Relaxed structures: Pt2CuAl4

In Pt2CuAl4, every Pt atom was replaced by Ti, Ru, Pd or Ir. Each began in the structure of Pt2CuAl4, and the atoms and the lattice relaxed within its symmetry.

Ti2CuAl4 (R-3m), unstable to distortion according to a learned potential, relaxed in PBEsol (VASP):
{"group": "R-3m", "cell": {"a": 4.342, "c": 19.733}, "sites": [["Al", "6c", 0, 0, 0.1388], ["Al", "6c", 0, 0, 0.4241], ["Cu", "3a", 0, 0, 0], ["Ti", "6c", 0, 0, 0.2839]]}

Pd2CuAl4 (R-3m), relaxed in PBEsol (VASP):
{"group": "R-3m", "cell": {"a": 4.214, "c": 20.451}, "sites": [["Al", "6c", 0, 0, 0.1285], ["Al", "6c", 0, 0, 0.3801], ["Cu", "3a", 0, 0, 0], ["Pd", "6c", 0, 0, 0.2517]]}

Ti2CuAl4 (R-3m), held on the lattice of Pt2CuAl4, relaxed in r2SCAN (VASP):
{"group": "R-3m", "cell": {"a": 4.222, "c": 20.551}, "sites": [["Al", "6c", 0, 0, 0.1385], ["Al", "6c", 0, 0, 0.4248], ["Cu", "3a", 0, 0, 0], ["Ti", "6c", 0, 0, 0.2836]]}

Ti2CuAl4 (R-3m), held on the lattice of Pt2CuAl4, relaxed in PBEsol (VASP):
{"group": "R-3m", "cell": {"a": 4.219, "c": 20.515}, "sites": [["Al", "6c", 0, 0, 0.1382], ["Al", "6c", 0, 0, 0.4228], ["Cu", "3a", 0, 0, 0], ["Ti", "6c", 0, 0, 0.2835]]}
